Monoclinic Mg2Zn3Se3S2 from first principles

This crystal was modelled from Mg2Zn3Se3Te2 (Cm; itself made from ZnSe by substitution) by replacing Te by S.

How was it computed?
We optimised the atoms and lattice with plane-wave r2SCAN in our DFT code, keeping the symmetry. We then ran the hybrid HSE06 (VASP) on the result. For comparison we relaxed it with PBEsol (our DFT code).

Computing times, on virtual CPUs of a shared AMD EPYC server
Method | k-points | One run
r2SCAN (our DFT code) | 6×6×6 | 2.5 min on 1 CPU
PBEsol (our DFT code) | 6×6×6 | 92 s on 1 CPU
GLLB-SC (GPAW) | 6×6×6 | not given
TASK (GPAW) | 6×6×6 | not given
HSE06 (VASP) | 4×4×4 | not given
One run is the wall time to compute the 10-atom cell from scratch, at fixed geometry with those k-points, plus any analysis of its bands, orbitals and charges, which differs between methods.

The formation energy's elemental references include the S8 molecule.

Where are the atoms?
data_Mg2Zn3Se3S2
_symmetry_space_group_name_H-M 'Cm'
_symmetry_Int_Tables_number 8
_cell_length_a 13.277
_cell_length_b 4.002
_cell_length_c 9.811
_cell_angle_alpha 90
_cell_angle_beta 119.34
_cell_angle_gamma 90
loop_
_atom_site_label
_atom_site_fract_x
_atom_site_fract_y
_atom_site_fract_z
Mg1 0.8013 0 0.2174
Mg2 0.2019 0 0.7946
Zn1 0.006 0 0.0094
Zn2 0.5907 0 0.383
Zn3 0.4001 0 0.5958
Se1 0.1956 0 0.5299
Se2 0.9954 0 0.7511
Se3 0.8076 0 0.9613
S1 0.5956 0 0.1468
S2 0.4059 0 0.3609

What does the calculation predict?
Band gap (eV): r2SCAN gives 2.58, HSE06 gives 3.09, PBEsol gives 1.91
Formation energy (eV/atom): r2SCAN gives −1.144, PBEsol gives −0.940
Volume per atom (Å³): r2SCAN gives 22.72, PBEsol gives 22.42
Mean static permittivity: r2SCAN gives 8.1, PBEsol gives 8.7

In r2SCAN the gap is direct; the valence edge is mainly Se p. The hybrid DD-RSH-CAM+SOC in our DFT code has no result, as it needs a permittivity, and no sound one was reached.

What is known of its stability?
At 0 K, r2SCAN finds no imaginary vibration at the zone centre.